Relaxed structures: MoAl3

In MoAl3, every Mo atom was replaced by Ta or W. Each began in the structure of MoAl3, and the atoms and the lattice relaxed within its symmetry.

MoAl3 (I4/mmm), unstable to distortion according to a learned potential, relaxed in PBE (GPAW):
{"group": "I4/mmm", "cell": {"a": 3.808, "c": 8.396}, "sites": [["Al", "2b", 0, 0, 0.5], ["Al", "4d", 0, 0.5, 0.25], ["Mo", "2a", 0, 0, 0]]}

TaAl3 (I4/mmm), held on the lattice of MoAl3, relaxed in PBE (GPAW):
{"group": "I4/mmm", "cell": {"a": 3.808, "c": 8.396}, "sites": [["Al", "2b", 0, 0, 0.5], ["Al", "4d", 0, 0.5, 0.25], ["Ta", "2a", 0, 0, 0]]}
